Monoclinic Dy3V3In from first principles

The starting structure is that of Nd3Co3Ga (Cmcm), with Nd replaced by Dy, Co replaced by V, and Ga replaced by In.

Method
VASP relaxed the atoms and the lattice in PBE, with PBE PAW potentials (V_pv, In_d, Dy_3), a 520 eV cutoff, Gaussian smearing of 0.1 eV and 5×3×2 k-points along the computed cell's own vectors. The spins are collinear and spin–orbit coupling is left out, so no moment has an orbital part. An atom's moment is the part within a sphere round it, so the atoms' moments needn't add up to the cell's. In a test, such moments on V to Ni lay typically 0.2 to 0.4 μB from measured ordered moments. In a test, a search of spin orders like the one below ended with antiparallel spins for three in four known antiferromagnets, and with parallel ones for seven in eight ferromagnets.

Computing times, on virtual CPUs of a shared server
Method | k-points | Work | Runs | Total CPU time
PBE (VASP) | 5×3×2 | 1 cell of 28 atoms, relaxed | 15 | 24 h
A total includes any relaxation, mostly from another method's geometry, and further runs for band edges, spin states, other properties or references, whose cells and meshes can differ.

A machine-learned potential finds that the relaxed structure, once disturbed, distorts and gains about 29 meV per atom or more. The relaxed crystal lies within 0.1 Å of the higher symmetry Cmcm. In a test of crystals so near a higher symmetry, about one in twenty had stopped over 1 meV per atom short of its minimum. The 4f electrons of Dy are frozen in the core, as in Dy³⁺, so no computed moment includes theirs. By Hund's rules the free ion has 10 μB, from spin and orbit together, and a crystal's field can lower that. The PBE formation energy is against the pure elements, each relaxed by the same method, and has no fitted corrections. In a test on known compounds, such values lay typically 0.05 eV per atom from measured enthalpies, and over 0.18 in one case of ten.

Structure
The crystal is monoclinic (P21/m). Its 28-atom cell in fractional coordinates:
a, b, c = 5.875, 9.011, 12.514 Å; α, β, γ = 90°, 90°, 102.29°
V 0.5994 0.4673 0.8829
V 0.9006 0.0327 0.1171
V 0.5994 0.4673 0.6171
V 0.9006 0.0327 0.3829
V 0.8121 0.396 0.75
V 0.6879 0.104 0.25
V 0.0994 0.9673 0.8829
V 0.4006 0.5327 0.1171
V 0.0994 0.9673 0.6171
V 0.4006 0.5327 0.3829
V 0.3121 0.896 0.75
V 0.1879 0.604 0.25
In 0.25 0.25 0
In 0.25 0.25 0.5
In 0.75 0.75 0
In 0.75 0.75 0.5
Dy 0.667 0.1118 0.8962
Dy 0.833 0.3882 0.1038
Dy 0.667 0.1118 0.6038
Dy 0.833 0.3882 0.3962
Dy 0.2481 0.2491 0.75
Dy 0.2519 0.2509 0.25
Dy 0.167 0.6118 0.8962
Dy 0.333 0.8882 0.1038
Dy 0.167 0.6118 0.6038
Dy 0.333 0.8882 0.3962
Dy 0.7481 0.7491 0.75
Dy 0.7519 0.7509 0.25

Spin moments in μB, without the 4f electrons of Dy, in the same order of atoms:
PBE: 1.61 1.61 1.61 1.61 −0.88 −0.88 −1.61 −1.61 −1.61 −1.61 0.88 0.88 0.01 0.01 −0.01 −0.01 0.03 0.03 0.03 0.03 −0.05 −0.05 −0.03 −0.03 −0.03 −0.03 0.05 0.05

Results
Net spin moment of the 28-atom cell, without the 4f electrons of Dy: PBE gives 0.00 μB
Formation energy: PBE gives 0.221 eV/atom
Volume: PBE gives 23.12 Å³ per atom

In PBE the state given has antiparallel spins that cancel, and no gap or one of under 0.1 eV. Its spins started with sizes of 2.5 μB on V. The cell was doubled to hold this order. The crystal was first relaxed from a start with parallel spins, and two other patterns of signs were then tried at that geometry. The lower lay 22 meV per atom of V below the first state, so it was relaxed in its turn and is the one given. The first had antiparallel spins that don't cancel, with a net moment of 9.73 μB for this cell. An order that wasn't tried may lie lower. The relaxation kept the symmetry of the atoms and their starting spins. Any distortions of under 0.02 Å were then averaged out. The crystal started in the space group Cmcm and ended in P21/m. That change may belong to this one state at 0 K, and need not be seen in a sample.

As the formation energy is positive, the crystal is unstable against its elements in this method.